Relaxed structures: Co2PtPd

In Co2PtPd, every Pt atom was replaced by Mn, Fe or Ni. Each began in the structure of Co2PtPd, and the atoms and the lattice relaxed within its symmetry.

Co2MnPd (P4/nmm), spin-polarized, relaxed in LDA (our DFT code) (doubtful):
{"group": "P4/nmm", "origin": 2, "cell": {"a": 2.739, "c": 12.097}, "sites": [["Co", "2c", 0.25, 0.25, 0.7204], ["Co", "2c", 0.25, 0.25, 0.9405], ["Mn", "2c", 0.25, 0.25, 0.1725], ["Pd", "2c", 0.25, 0.25, 0.4199]]}

Co2MnPd (P4/nmm), spin-polarized, relaxed in r2SCAN (our DFT code) (doubtful):
{"group": "P4/nmm", "origin": 2, "cell": {"a": 2.847, "c": 12.49}, "sites": [["Co", "2c", 0.25, 0.25, 0.7059], ["Co", "2c", 0.25, 0.25, 0.9488], ["Mn", "2c", 0.25, 0.25, 0.1752], ["Pd", "2c", 0.25, 0.25, 0.4209]]}

Co2FePd (P4/nmm), spin-polarized, relaxed in LDA (our DFT code) (doubtful):
{"group": "P4/nmm", "origin": 2, "cell": {"a": 2.745, "c": 12.145}, "sites": [["Co", "2c", 0.25, 0.25, 0.7193], ["Co", "2c", 0.25, 0.25, 0.9412], ["Fe", "2c", 0.25, 0.25, 0.1718], ["Pd", "2c", 0.25, 0.25, 0.4199]]}

Co2FePd (P4/nmm), spin-polarized, relaxed in r2SCAN (our DFT code) (doubtful):
{"group": "P4/nmm", "origin": 2, "cell": {"a": 2.817, "c": 12.347}, "sites": [["Co", "2c", 0.25, 0.25, 0.7152], ["Co", "2c", 0.25, 0.25, 0.9431], ["Fe", "2c", 0.25, 0.25, 0.1733], ["Pd", "2c", 0.25, 0.25, 0.4195]]}

Co2NiPd (P4/nmm), held on the lattice of Co2PtPd, spin-polarized, relaxed in PBEsol (VASP) (doubtful):
{"group": "P4/nmm", "origin": 2, "cell": {"a": 2.654, "c": 14.478}, "sites": [["Co", "2c", 0.25, 0.25, 0.7076], ["Co", "2c", 0.25, 0.25, 0.9451], ["Ni", "2c", 0.25, 0.25, 0.1757], ["Pd", "2c", 0.25, 0.25, 0.4227]]}

Co2NiPd (P4/nmm), held on the lattice of Co2PtPd, spin-polarized, relaxed in LDA (our DFT code) (doubtful):
{"group": "P4/nmm", "origin": 2, "cell": {"a": 2.631, "c": 14.35}, "sites": [["Co", "2c", 0.25, 0.25, 0.7086], ["Co", "2c", 0.25, 0.25, 0.9452], ["Ni", "2c", 0.25, 0.25, 0.1756], ["Pd", "2c", 0.25, 0.25, 0.4222]]}

Co2NiPd (P4/nmm), held on the lattice of Co2PtPd, spin-polarized, relaxed in r2SCAN (our DFT code) (doubtful):
{"group": "P4/nmm", "origin": 2, "cell": {"a": 2.683, "c": 14.648}, "sites": [["Co", "2c", 0.25, 0.25, 0.7076], ["Co", "2c", 0.25, 0.25, 0.9433], ["Ni", "2c", 0.25, 0.25, 0.1725], ["Pd", "2c", 0.25, 0.25, 0.4227]]}
